Relaxed structures: Cd3ZnS2Se2

One point defect at a time was put into Cd3ZnS2Se2: Zn vacancy; Cd vacancy (next to 2 S and 2 Se). The perfect cell has 32 atoms. Its lattice was held, and the atoms relaxed.

Cd3ZnS2Se2 (P1), relaxed in PBE:
32
Lattice="-6.9953 -6.2643 -0.0012 -5.7247 2.0881 -7.1762 1.2706 -8.3524 -7.175" pbc="T T T"
Cd -8.21 -10.44 -12.471
S -5.674 -6.264 -12.069
Cd -4.983 -8.352 -10.767
Cd -4.983 -4.176 -10.767
S -9.474 -10.441 -10.2
S -2.479 -8.353 -10.199
S -9.474 -6.264 -10.2
Zn -8.973 -8.353 -9.043
Zn -1.977 -6.265 -9.042
Zn -8.973 -4.177 -9.043
Se -6.537 -12.528 -8.604
Se -6.537 -8.352 -8.604
Se -6.537 -4.176 -8.604
Cd -5.798 -10.44 -7.159
Cd 1.197 -8.352 -7.158
Cd -5.798 -6.264 -7.159
Cd -5.798 -2.088 -7.159
Se -3.147 -10.44 -6.83
Se -3.147 -6.264 -6.83
Se -10.142 -4.176 -6.831
Se -3.147 -2.088 -6.83
Cd -2.485 -8.352 -5.294
Cd -9.48 -6.264 -5.296
Cd -2.485 -4.176 -5.294
S -6.945 -10.44 -4.894
S -6.945 -6.264 -4.894
S -6.945 -2.088 -4.894
Cd -6.254 -8.352 -3.592
Cd -6.254 -4.176 -3.592
S -3.75 -4.176 -3.024
Zn -3.248 -2.088 -1.867
Se -0.812 -2.088 -1.427

A neutral Zn vacancy in Cd3ZnS2Se2 (P1), 32-atom cell, spin-polarized, relaxed in PBE:
31
Lattice="-6.9953 -6.2643 -0.0012 -5.7247 2.0881 -7.1762 1.2706 -8.3524 -7.175" pbc="T T T"
Cd -8.237 -10.392 -12.422
S -5.649 -6.27 -12.04
Cd -4.941 -4.14 -10.772
Cd -4.932 -8.383 -10.749
S -9.483 -10.239 -10.238
S -2.472 -8.558 -10.242
S -9.482 -6.196 -10.213
Zn -8.975 -8.276 -9.126
Zn -8.973 -4.178 -9.009
Se -6.733 -12.53 -8.606
Se -6.522 -8.326 -8.584
Se -6.517 -4.198 -8.584
Cd -5.812 -10.506 -7.201
Cd 1.188 -8.264 -7.17
Cd -5.662 -6.271 -7.121
Cd -5.763 -2.106 -7.131
Se -3.146 -10.421 -6.857
Se -3.038 -6.27 -6.915
Se -3.115 -2.105 -6.855
Se -10.136 -4.179 -6.791
Cd -2.472 -8.286 -5.309
Cd -2.521 -4.248 -5.305
Cd -9.492 -6.308 -5.249
S -6.969 -10.412 -4.91
S -6.933 -6.25 -4.899
S -6.96 -2.114 -4.889
Cd -6.28 -8.342 -3.581
Cd -6.335 -4.182 -3.489
S -3.782 -4.246 -3.021
Zn -3.262 -2.165 -1.932
Se -0.808 -2.096 -1.386

A neutral Cd vacancy (next to 2 S and 2 Se) in Cd3ZnS2Se2 (P1), 32-atom cell, spin-polarized, relaxed in PBE:
31
Lattice="-6.9953 -6.2643 -0.0012 -5.7247 2.0881 -7.1762 1.2706 -8.3524 -7.175" pbc="T T T"
Cd -8.207 -10.431 -12.482
S -5.669 -6.242 -12.061
Cd -4.983 -8.362 -10.789
Cd -4.996 -4.079 -10.812
S -9.47 -10.436 -10.224
S -2.474 -8.384 -10.196
S -9.48 -6.237 -10.191
Zn -8.993 -8.336 -9.039
Zn -2.015 -6.269 -9.039
Zn -9.016 -4.118 -9.036
Se -6.543 -12.514 -8.604
Se -6.522 -8.354 -8.606
Se -6.555 -4.188 -8.615
Cd 1.199 -8.346 -7.158
Cd -5.722 -6.255 -7.17
Cd -5.715 -2.109 -7.188
Cd -5.826 -10.437 -7.082
Se -3.145 -10.367 -6.791
Se -3.107 -6.075 -6.825
Se -10.14 -4.246 -6.782
Se -3.103 -2.283 -6.829
Cd -2.485 -8.191 -5.291
Cd -9.466 -6.43 -5.305
S -7.057 -10.436 -4.919
S -6.931 -6.281 -4.908
S -6.933 -2.099 -4.928
Cd -6.261 -8.43 -3.656
Cd -6.223 -4.186 -3.598
S -3.799 -4.176 -2.937
Zn -3.272 -2.154 -1.859
Se -0.802 -2.093 -1.426
